Relaxed structures: VZn3

Films of VZn3 with (111) faces were cut to different thicknesses. Each has the bulk's composition, and bare surfaces. The in-plane lattice was held at the bulk's, and all atoms relaxed.

The (111) surface of VZn3 (Pm-3m), 4.3 Å film, relaxed in PBEsol (VASP):
8
Lattice="5.3251 0 0 -2.6625 4.6117 0 0 0 15.1742" pbc="T T F"
Zn 0 1.457 6.281
Zn -1.401 3.883 6.281
Zn 1.401 3.883 6.281
V 2.663 1.537 6.991
V 0 3.074 8.184
Zn 1.262 0.729 8.894
Zn 4.063 0.729 8.894
Zn 2.663 3.154 8.894

The (111) surface of VZn3 (Pm-3m), 6.5 Å film, relaxed in PBEsol (VASP):
12
Lattice="5.3251 0 0 -2.6625 4.6117 0 0 0 17.3484" pbc="T T F"
Zn 0 1.521 6.437
Zn -1.346 3.851 6.437
Zn 1.346 3.851 6.437
V 2.663 1.537 6.591
Zn 1.331 0.769 8.674
Zn 3.994 0.769 8.674
V 0 3.074 8.674
Zn 2.663 3.074 8.674
V 0 0 10.758
Zn 2.663 0.017 10.912
Zn 1.346 2.297 10.912
Zn 3.979 2.297 10.912

The (111) surface of VZn3 (Pm-3m), 8.7 Å film, relaxed in PBEsol (VASP):
16
Lattice="5.3251 0 0 -2.6625 4.6117 0 0 0 19.5225" pbc="T T F"
Zn 0 1.486 6.356
Zn -1.376 3.869 6.356
Zn 1.376 3.869 6.356
V 2.663 1.537 6.805
V 0 3.074 8.395
Zn 1.28 0.739 8.747
Zn 4.045 0.739 8.747
Zn 2.663 3.134 8.747
Zn -1.28 2.336 10.776
Zn 1.28 2.336 10.776
Zn 0 4.552 10.776
V 0 0 11.128
V 2.663 1.537 12.718
Zn 0 1.589 13.166
Zn -1.287 3.817 13.166
Zn 1.287 3.817 13.166
